Relaxed structures: Si2GeSn

One point defect at a time was put into strained Si2GeSn: Si vacancy; Sn-on-Si antisite. The perfect cell has 32 atoms. Its lattice was held, and the atoms relaxed.

Si2GeSn (P-4m2), under +2.4% of biaxial strain in the (001) plane, relaxed in LDA (GPAW):
{"group": "P-4m2", "cell": {"a": 4.144, "c": 5.618}, "sites": [["Ge", "1c", 0.5, 0.5, 0.5], ["Si", "2g", 0, 0.5, 0.7322], ["Sn", "1a", 0, 0, 0]]}

A neutral Si vacancy in Si2GeSn (P-4m2), under +2.4% of biaxial strain in the (001) plane, 32-atom cell, relaxed in LDA (GPAW):
{"group": "Fmm2", "cell": {"a": 16.578, "b": 16.578, "c": 11.235}, "sites": [["Ge", "8d", 0.1224, 0, 0.374], ["Ge", "8d", 0.1252, 0, 0.8904], ["Ge", "16e", 0.1236, 0.2495, 0.3728], ["Si", "4a", 0, 0, 0.4927], ["Si", "8b", 0.25, 0.25, 0.4901], ["Si", "8c", 0, 0.2443, 0.9919], ["Si", "8d", 0.2458, 0, 0.49], ["Si", "16e", 0.1223, 0.1225, 0.254], ["Si", "16e", 0.1247, 0.123, 0.7645], ["Sn", "8c", 0, 0.1061, 0.1087], ["Sn", "8c", 0, 0.1271, 0.6287], ["Sn", "16e", 0.2495, 0.1239, 0.6259]]}

A neutral Sn-on-Si antisite in Si2GeSn (P-4m2), under +2.4% of biaxial strain in the (001) plane, 32-atom cell, relaxed in LDA (GPAW):
{"group": "Fmm2", "cell": {"a": 16.578, "b": 16.578, "c": 11.235}, "sites": [["Ge", "8d", 0.1234, 0, 0.375], ["Ge", "8d", 0.1333, 0, 0.8677], ["Ge", "16e", 0.1257, 0.2497, 0.876], ["Si", "4a", 0, 0, 0.4912], ["Si", "8b", 0.25, 0.25, 0.4909], ["Si", "8c", 0, 0.2476, 0.4911], ["Si", "8d", 0.247, 0, 0.4909], ["Si", "16e", 0.126, 0.1259, 0.2609], ["Si", "16e", 0.1265, 0.1258, 0.7569], ["Sn", "4a", 0, 0, 0.9912], ["Sn", "8c", 0, 0.1236, 0.6257], ["Sn", "8c", 0, 0.1328, 0.1328], ["Sn", "16e", 0.2492, 0.1256, 0.1236]]}
